Rh3Al4 (I4/mmm)

This crystal was built from Ni3Al4 (C2/m; itself made from Ni3Sn4 by substitution) by replacing Ni by Rh.

Structure relaxed by PBEsol in the program VASP.

Computing times, on virtual CPUs of a shared server
Method | k-points | One run
PBEsol (VASP) | 10×10×8 | 2.4 min on 4 CPUs
One run is the wall time to compute the 7-atom cell from scratch, at fixed geometry with those k-points, plus any analysis of its bands, orbitals and charges, which differs between methods.

An atom moved by 1.0 Å as the cell relaxed, so its bonds may not be those that it was built with. The cell's proportions changed by 32% as it relaxed. The density of states is a broadened average over interpolated bands, and can be 20% or more from the value at the Fermi level itself.

Property | PBEsol
Formation energy (eV/atom) | −0.913
Volume per atom (Å³) | 14.58
Density of states at E_F (states/eV per atom) | 0.38

It has no band gap in PBEsol, and the states at the Fermi level are mainly Rh d. The machine-learned potential PET-OMat-S has no result, as it relaxes the parent to another structure.

The crystal is tetragonal (I4/mmm). Its primitive cell in fractional coordinates:
a, b, c = 6.696, 6.696, 4.113 Å; α, β, γ = 107.89°, 107.89°, 35.78°
Al 0.621 0.621 0.121
Al 0.379 0.379 0.879
Al 0.879 0.879 0.379
Al 0.121 0.121 0.621
Rh 0 0 0
Rh 0.7552 0.7552 0.7552
Rh 0.2448 0.2448 0.2448